Relaxed structures: ZrCu2Ga

In ZrCu2Ga, every Cu atom was replaced by Ni, Zn or Au. Each began in the structure of ZrCu2Ga, and the atoms and the lattice relaxed within its symmetry.

ZrCu2Ga (Fm-3m), relaxed in rev-vdW-DF2 (VASP):
{"group": "Fm-3m", "cell": {"a": 6.198}, "sites": [["Cu", "8c", 0.25, 0.25, 0.25], ["Ga", "4b", 0, 0, 0.5], ["Zr", "4a", 0, 0, 0]]}

ZrCu2Ga (Fm-3m), relaxed in MS-PBEl (VASP):
{"group": "Fm-3m", "cell": {"a": 6.183}, "sites": [["Cu", "8c", 0.25, 0.25, 0.25], ["Ga", "4b", 0, 0, 0.5], ["Zr", "4a", 0, 0, 0]]}

ZrCu2Ga (Fm-3m), relaxed in HISS+SOC (our DFT code):
{"group": "Fm-3m", "cell": {"a": 6.189}, "sites": [["Cu", "8c", 0.25, 0.25, 0.25], ["Ga", "4b", 0, 0, 0.5], ["Zr", "4a", 0, 0, 0]]}

ZrNi2Ga (Fm-3m), relaxed in rev-vdW-DF2 (VASP):
{"group": "Fm-3m", "cell": {"a": 6.078}, "sites": [["Ga", "4b", 0, 0, 0.5], ["Ni", "8c", 0.25, 0.25, 0.25], ["Zr", "4a", 0, 0, 0]]}

ZrNi2Ga (Fm-3m), relaxed in MS-PBEl (VASP):
{"group": "Fm-3m", "cell": {"a": 6.067}, "sites": [["Ga", "4b", 0, 0, 0.5], ["Ni", "8c", 0.25, 0.25, 0.25], ["Zr", "4a", 0, 0, 0]]}

ZrNi2Ga (Fm-3m), relaxed in HSE06 (our DFT code):
{"group": "Fm-3m", "cell": {"a": 6.065}, "sites": [["Ga", "4b", 0, 0, 0.5], ["Ni", "8c", 0.25, 0.25, 0.25], ["Zr", "4a", 0, 0, 0]]}

ZrNi2Ga (Fm-3m), relaxed in HISS+SOC (our DFT code):
{"group": "Fm-3m", "cell": {"a": 6.045}, "sites": [["Ga", "4b", 0, 0, 0.5], ["Ni", "8c", 0.25, 0.25, 0.25], ["Zr", "4a", 0, 0, 0]]}

ZrZn2Ga (Fm-3m), unstable to distortion according to a learned potential, relaxed in PBEsol (our DFT code):
{"group": "Fm-3m", "cell": {"a": 6.385}, "sites": [["Ga", "4b", 0, 0, 0.5], ["Zn", "8c", 0.25, 0.25, 0.25], ["Zr", "4a", 0, 0, 0]]}

ZrZn2Ga (Fm-3m), unstable to distortion according to a learned potential, relaxed in rev-vdW-DF2 (VASP):
{"group": "Fm-3m", "cell": {"a": 6.455}, "sites": [["Ga", "4b", 0, 0, 0.5], ["Zn", "8c", 0.25, 0.25, 0.25], ["Zr", "4a", 0, 0, 0]]}

ZrZn2Ga (Fm-3m), unstable to distortion according to a learned potential, relaxed in MS-PBEl (VASP):
{"group": "Fm-3m", "cell": {"a": 6.433}, "sites": [["Ga", "4b", 0, 0, 0.5], ["Zn", "8c", 0.25, 0.25, 0.25], ["Zr", "4a", 0, 0, 0]]}

ZrZn2Ga (Fm-3m), unstable to distortion according to a learned potential, relaxed in HSE06 (our DFT code):
{"group": "Fm-3m", "cell": {"a": 6.471}, "sites": [["Ga", "4b", 0, 0, 0.5], ["Zn", "8c", 0.25, 0.25, 0.25], ["Zr", "4a", 0, 0, 0]]}

ZrZn2Ga (Fm-3m), unstable to distortion according to a learned potential, relaxed in HISS+SOC (our DFT code):
{"group": "Fm-3m", "cell": {"a": 6.443}, "sites": [["Ga", "4b", 0, 0, 0.5], ["Zn", "8c", 0.25, 0.25, 0.25], ["Zr", "4a", 0, 0, 0]]}

ZrAu2Ga (Fm-3m), relaxed in rev-vdW-DF2 (VASP):
{"group": "Fm-3m", "cell": {"a": 6.629}, "sites": [["Au", "8c", 0.25, 0.25, 0.25], ["Ga", "4b", 0, 0, 0.5], ["Zr", "4a", 0, 0, 0]]}

ZrAu2Ga (Fm-3m), relaxed in MS-PBEl (VASP):
{"group": "Fm-3m", "cell": {"a": 6.602}, "sites": [["Au", "8c", 0.25, 0.25, 0.25], ["Ga", "4b", 0, 0, 0.5], ["Zr", "4a", 0, 0, 0]]}

ZrAu2Ga (Fm-3m), relaxed in HISS+SOC (our DFT code):
{"group": "Fm-3m", "cell": {"a": 6.587}, "sites": [["Au", "8c", 0.25, 0.25, 0.25], ["Ga", "4b", 0, 0, 0.5], ["Zr", "4a", 0, 0, 0]]}

ZrAu2Ga (Fm-3m), held on the lattice of ZrCu2Ga, relaxed in r2SCAN (our DFT code):
{"group": "Fm-3m", "cell": {"a": 6.18}, "sites": [["Au", "8c", 0.25, 0.25, 0.25], ["Ga", "4b", 0, 0, 0.5], ["Zr", "4a", 0, 0, 0]]}

ZrAu2Ga (Fm-3m), held on the lattice of ZrCu2Ga, relaxed in PBEsol (our DFT code):
{"group": "Fm-3m", "cell": {"a": 6.146}, "sites": [["Au", "8c", 0.25, 0.25, 0.25], ["Ga", "4b", 0, 0, 0.5], ["Zr", "4a", 0, 0, 0]]}

ZrAu2Ga (Fm-3m), held on the lattice of ZrCu2Ga, relaxed in rev-vdW-DF2 (VASP):
{"group": "Fm-3m", "cell": {"a": 6.198}, "sites": [["Au", "8c", 0.25, 0.25, 0.25], ["Ga", "4b", 0, 0, 0.5], ["Zr", "4a", 0, 0, 0]]}

ZrAu2Ga (Fm-3m), held on the lattice of ZrCu2Ga, relaxed in MS-PBEl (VASP):
{"group": "Fm-3m", "cell": {"a": 6.185}, "sites": [["Au", "8c", 0.25, 0.25, 0.25], ["Ga", "4b", 0, 0, 0.5], ["Zr", "4a", 0, 0, 0]]}

ZrAu2Ga (Fm-3m), held on the lattice of ZrCu2Ga, relaxed in HSE06 (our DFT code):
{"group": "Fm-3m", "cell": {"a": 6.208}, "sites": [["Au", "8c", 0.25, 0.25, 0.25], ["Ga", "4b", 0, 0, 0.5], ["Zr", "4a", 0, 0, 0]]}

ZrAu2Ga (Fm-3m), held on the lattice of ZrCu2Ga, relaxed in HISS+SOC (our DFT code):
{"group": "Fm-3m", "cell": {"a": 6.189}, "sites": [["Au", "8c", 0.25, 0.25, 0.25], ["Ga", "4b", 0, 0, 0.5], ["Zr", "4a", 0, 0, 0]]}
